Relaxed structures: Ag2CuAl3

In Ag2CuAl3, every Ag atom was replaced by Ti or Ru. Each began in the structure of Ag2CuAl3, and the atoms and the lattice relaxed within its symmetry.

Ag2CuAl3 (Pm), relaxed in PBEsol (our DFT code):
{"group": "Pm", "cell": {"a": 4.833, "b": 2.921, "c": 6.499, "beta": 90.36}, "sites": [["Ag", "1a", 0.0034, 0, 0.0062], ["Ag", "1b", 0.1633, 0.5, 0.6535], ["Al", "1a", 0.3473, 0, 0.3191], ["Al", "1a", 0.65, 0, 0.6869], ["Al", "1b", 0.8294, 0.5, 0.3282], ["Cu", "1b", 0.5066, 0.5, 0.006]]}

Ag2CuAl3 (Pm), relaxed in LDA (VASP):
{"group": "Pm", "cell": {"a": 4.771, "b": 2.907, "c": 6.437, "beta": 90.52}, "sites": [["Ag", "1a", 0.0047, 0, 0.0058], ["Ag", "1b", 0.1616, 0.5, 0.6538], ["Al", "1a", 0.348, 0, 0.3196], ["Al", "1a", 0.6486, 0, 0.6879], ["Al", "1b", 0.8303, 0.5, 0.3269], ["Cu", "1b", 0.5067, 0.5, 0.006]]}

Ag2CuAl3 (Pm), relaxed in BEEF-vdW (VASP):
{"group": "Pm", "cell": {"a": 4.993, "b": 2.944, "c": 6.619, "beta": 90.44}, "sites": [["Ag", "1a", 0.9999, 0, 0.9914], ["Ag", "1b", 0.1678, 0.5, 0.3475], ["Al", "1a", 0.3476, 0, 0.6833], ["Al", "1a", 0.653, 0, 0.3169], ["Al", "1b", 0.8241, 0.5, 0.6662], ["Cu", "1b", 0.5075, 0.5, 0.9948]]}

Ag2CuAl3 (Pm), relaxed in r2SCAN+D3(BJ)-ATM (our DFT code):
{"group": "Pm", "cell": {"a": 4.837, "b": 2.907, "c": 6.511, "beta": 90.18}, "sites": [["Ag", "1a", 0.0026, 0, 0.0069], ["Ag", "1b", 0.1633, 0.5, 0.6536], ["Al", "1a", 0.3481, 0, 0.3183], ["Al", "1a", 0.6492, 0, 0.6846], ["Al", "1b", 0.8283, 0.5, 0.3305], ["Cu", "1b", 0.5086, 0.5, 0.0061]]}

Ag2CuAl3 (Pm), relaxed in HSE06 (our DFT code):
{"group": "Pm", "cell": {"a": 4.802, "b": 3.006, "c": 6.584, "beta": 90.31}, "sites": [["Ag", "1a", 0.0065, 0, 0.0074], ["Ag", "1b", 0.1558, 0.5, 0.6547], ["Al", "1a", 0.35, 0, 0.32], ["Al", "1a", 0.6456, 0, 0.6838], ["Al", "1b", 0.8302, 0.5, 0.329], ["Cu", "1b", 0.512, 0.5, 0.0051]]}

Ti2CuAl3 (started in Pm), relaxed in PBEsol (our DFT code) (doubtful: it relaxed to a cell whose proportions differ from the given one's by over 8%):
{"group": "Amm2", "cell": {"a": 3.063, "b": 4.445, "c": 13.387}, "sites": [["Al", "2a", 0, 0, 0.3561], ["Al", "2a", 0, 0, 0.6482], ["Al", "2b", 0.5, 0, 0.1753], ["Cu", "2b", 0.5, 0, 0.4987], ["Ti", "2a", 0, 0, 0.9965], ["Ti", "2b", 0.5, 0, 0.8251]]}

Ti2CuAl3 (Pm), relaxed in LDA (VASP):
{"group": "Pm", "cell": {"a": 4.413, "b": 3.035, "c": 6.989, "beta": 108.4}, "sites": [["Al", "1a", 0.3517, 0, 0.7039], ["Al", "1a", 0.6437, 0, 0.2872], ["Al", "1b", 0.8245, 0.5, 0.6495], ["Cu", "1b", 0.5014, 0.5, 0.0023], ["Ti", "1a", 0.004, 0, 0.0078], ["Ti", "1b", 0.1747, 0.5, 0.3493]]}

Ti2CuAl3 (Pm), relaxed in BEEF-vdW (VASP):
{"group": "Pm", "cell": {"a": 4.477, "b": 3.103, "c": 7.117, "beta": 108.3}, "sites": [["Al", "1a", 0.3549, 0, 0.7095], ["Al", "1a", 0.6497, 0, 0.2991], ["Al", "1b", 0.1752, 0.5, 0.3501], ["Cu", "1b", 0.4984, 0.5, 0.9978], ["Ti", "1a", 0.9966, 0, 0.9936], ["Ti", "1b", 0.8251, 0.5, 0.6498]]}

Ti2CuAl3 (Pm), relaxed in r2SCAN+D3(BJ)-ATM (our DFT code):
{"group": "Pm", "cell": {"a": 4.439, "b": 3.054, "c": 7.061, "beta": 108.33}, "sites": [["Al", "1a", 0.3519, 0, 0.7039], ["Al", "1a", 0.6443, 0, 0.2885], ["Al", "1b", 0.8239, 0.5, 0.648], ["Cu", "1b", 0.5015, 0.5, 0.0031], ["Ti", "1a", 0.0029, 0, 0.0058], ["Ti", "1b", 0.1755, 0.5, 0.3507]]}

Ti2CuAl3 (Pm), relaxed in HSE06 (our DFT code):
{"group": "Pm", "cell": {"a": 4.431, "b": 3.114, "c": 7.066, "beta": 108.27}, "sites": [["Al", "1a", 0.3505, 0, 0.7014], ["Al", "1a", 0.6441, 0, 0.2882], ["Al", "1b", 0.8258, 0.5, 0.6519], ["Cu", "1b", 0.5014, 0.5, 0.0024], ["Ti", "1a", 0.0035, 0, 0.0068], ["Ti", "1b", 0.1747, 0.5, 0.3493]]}

Ru2CuAl3 (Amm2), relaxed in PBEsol (our DFT code):
{"group": "Amm2", "cell": {"a": 3.24, "b": 4.009, "c": 12.388}, "sites": [["Al", "2a", 0, 0, 0.3554], ["Al", "2a", 0, 0, 0.6509], ["Al", "2b", 0.5, 0, 0.17], ["Cu", "2b", 0.5, 0, 0.4964], ["Ru", "2a", 0, 0, 0.014], ["Ru", "2b", 0.5, 0, 0.8132]]}

Ru2CuAl3 (Amm2), relaxed in LDA (VASP):
{"group": "Amm2", "cell": {"a": 3.216, "b": 3.981, "c": 12.323}, "sites": [["Al", "2a", 0, 0, 0.356], ["Al", "2a", 0, 0, 0.6505], ["Al", "2b", 0.5, 0, 0.1702], ["Cu", "2b", 0.5, 0, 0.4964], ["Ru", "2a", 0, 0, 0.014], ["Ru", "2b", 0.5, 0, 0.8129]]}

Ru2CuAl3 (started in Amm2), relaxed in BEEF-vdW (VASP):
{"group": "Pm", "cell": {"a": 4.045, "b": 3.289, "c": 6.601, "beta": 107.86}, "sites": [["Al", "1a", 0.3484, 0, 0.697], ["Al", "1a", 0.6452, 0, 0.2908], ["Al", "1b", 0.8299, 0.5, 0.6599], ["Cu", "1b", 0.504, 0.5, 0.0073], ["Ru", "1a", 0.9848, 0, 0.9692], ["Ru", "1b", 0.1877, 0.5, 0.3758]]}

Ru2CuAl3 (Amm2), relaxed in r2SCAN+D3(BJ)-ATM (our DFT code):
{"group": "Amm2", "cell": {"a": 3.218, "b": 4.02, "c": 12.4}, "sites": [["Al", "2a", 0, 0, 0.3545], ["Al", "2a", 0, 0, 0.6513], ["Al", "2b", 0.5, 0, 0.1702], ["Cu", "2b", 0.5, 0, 0.4965], ["Ru", "2a", 0, 0, 0.0145], ["Ru", "2b", 0.5, 0, 0.813]]}

Ru2CuAl3 (Amm2), relaxed in HSE06 (our DFT code):
{"group": "Amm2", "cell": {"a": 3.244, "b": 4.002, "c": 12.433}, "sites": [["Al", "2a", 0, 0, 0.3534], ["Al", "2a", 0, 0, 0.6527], ["Al", "2b", 0.5, 0, 0.1696], ["Cu", "2b", 0.5, 0, 0.4945], ["Ru", "2a", 0, 0, 0.0172], ["Ru", "2b", 0.5, 0, 0.813]]}

Ru2CuAl3 (Pm), held on the lattice of Ag2CuAl3, relaxed in r2SCAN (our DFT code):
{"group": "Pm", "cell": {"a": 4.864, "b": 2.918, "c": 6.533, "beta": 90.22}, "sites": [["Al", "1a", 0.3151, 0, 0.3395], ["Al", "1a", 0.6574, 0, 0.696], ["Al", "1b", 0.8552, 0.5, 0.3036], ["Cu", "1b", 0.5031, 0.5, 0.0073], ["Ru", "1a", 0.0297, 0, 0.9988], ["Ru", "1b", 0.1395, 0.5, 0.6549]]}

Ru2CuAl3 (Pm), held on the lattice of Ag2CuAl3, relaxed in PBEsol (our DFT code):
{"group": "Pm", "cell": {"a": 4.833, "b": 2.92, "c": 6.499, "beta": 90.35}, "sites": [["Al", "1a", 0.3167, 0, 0.339], ["Al", "1a", 0.6548, 0, 0.6983], ["Al", "1b", 0.8554, 0.5, 0.3025], ["Cu", "1b", 0.501, 0.5, 0.0079], ["Ru", "1a", 0.0297, 0, 0.9967], ["Ru", "1b", 0.1423, 0.5, 0.6556]]}

Ru2CuAl3 (Pm), held on the lattice of Ag2CuAl3, relaxed in LDA (VASP):
{"group": "Pm", "cell": {"a": 4.771, "b": 2.907, "c": 6.439, "beta": 90.53}, "sites": [["Al", "1a", 0.3181, 0, 0.3382], ["Al", "1a", 0.6518, 0, 0.6997], ["Al", "1b", 0.8554, 0.5, 0.3023], ["Cu", "1b", 0.5015, 0.5, 0.0085], ["Ru", "1a", 0.0297, 0, 0.9961], ["Ru", "1b", 0.1436, 0.5, 0.6552]]}

Ru2CuAl3 (Pm), held on the lattice of Ag2CuAl3, relaxed in BEEF-vdW (VASP):
{"group": "Pm", "cell": {"a": 4.993, "b": 2.945, "c": 6.618, "beta": 90.43}, "sites": [["Al", "1a", 0.3128, 0, 0.6585], ["Al", "1a", 0.6676, 0, 0.3066], ["Al", "1b", 0.8551, 0.5, 0.696], ["Cu", "1b", 0.5029, 0.5, 0.9944], ["Ru", "1a", 0.0305, 0, 0.9975], ["Ru", "1b", 0.1311, 0.5, 0.347]]}

Ru2CuAl3 (Pm), held on the lattice of Ag2CuAl3, relaxed in r2SCAN+D3(BJ)-ATM (our DFT code):
{"group": "Pm", "cell": {"a": 4.836, "b": 2.907, "c": 6.511, "beta": 90.19}, "sites": [["Al", "1a", 0.3163, 0, 0.3385], ["Al", "1a", 0.6558, 0, 0.6953], ["Al", "1b", 0.8543, 0.5, 0.305], ["Cu", "1b", 0.5039, 0.5, 0.0075], ["Ru", "1a", 0.0286, 0, 0.9988], ["Ru", "1b", 0.1412, 0.5, 0.6549]]}

Ru2CuAl3 (Pm), held on the lattice of Ag2CuAl3, relaxed in HSE06 (our DFT code):
{"group": "Pm", "cell": {"a": 4.801, "b": 3.006, "c": 6.584, "beta": 90.3}, "sites": [["Al", "1a", 0.3056, 0, 0.3462], ["Al", "1a", 0.669, 0, 0.6998], ["Al", "1b", 0.861, 0.5, 0.2945], ["Cu", "1b", 0.5009, 0.5, 0.0058], ["Ru", "1a", 0.0303, 0, 0.0013], ["Ru", "1b", 0.1332, 0.5, 0.6523]]}
